Crystal record: Cd2Zn2Se3Te (Pmm2)

The starting structure is that of Cd4Se3Te (Pmm2), with 1/2 of the Cd replaced by Zn in one ordered arrangement.

Our DFT code relaxed the cell in PBE, with our DFT code's soft PAW datasets, plane waves to 420 eV, Gaussian smearing of 0.02 eV. That geometry also served for the hybrid HSE06@PBE (GPAW) and GLLB-SC (GPAW). A copy was also relaxed with the machine-learned potential PET-MAD-S 1.6.

Computing times, on virtual CPUs of a shared Intel Xeon (Granite Rapids) server
Method | k-points | One run
PBE (our DFT code) | 6×3×4 | not given
GLLB-SC (GPAW) | 6×3×4 | 95 s on 2 CPUs
HSE06@PBE (GPAW) | 3×2×2 | 98 s on 2 CPUs
PET-MAD-S 1.6 | n/a | under 1 s on 1 CPU
One run is the wall time to compute the 8-atom cell from scratch, at fixed geometry with those k-points, plus any analysis of its bands, orbitals and charges, which differs between methods.

Spin-orbit coupling is left out of the properties listed below, though the crystal holds Te.

The crystal is orthorhombic, Pmm2 (No. 25), with a = 4.268 Å, b = 8.589 Å, c = 6.106 Å. Its sites are Zn 2g (0, 0.238, 0.008); Se 2h (1/2, 0.241, 0.229), 1a (0, 0, 0.774); Cd 1c (1/2, 0, 0.509), 1d (1/2, 1/2, 0.472); Te 1b (0, 1/2, 0.772). Zn has 3 Se at 2.49 to 2.53 and 1 Te at 2.67 Å.

At 0 K, PBE finds no imaginary vibration at the zone centre.

Property | Method and value
Band gap (eV) | PBE gives 0.39, HSE06@PBE gives 1.14, GLLB-SC gives 0.99
Formation energy (eV/atom) | PBE gives −0.595, PET-MAD-S 1.6 gives −0.739
Volume per atom (Å³) | PBE gives 27.98, PET-MAD-S 1.6 gives 27.06
Bulk modulus (GPa) | PBE gives 47, PET-MAD-S 1.6 gives 50
Harmonic-mean electron mass (m_e) | PBE gives 0.061, GLLB-SC gives 0.090
Shear modulus (GPa) | PBE gives 19, PET-MAD-S 1.6 gives 21

In PBE the gap is direct; the valence edge is mainly Te p and Se p; the conduction edge is mainly Cd s, Zn s and Se s.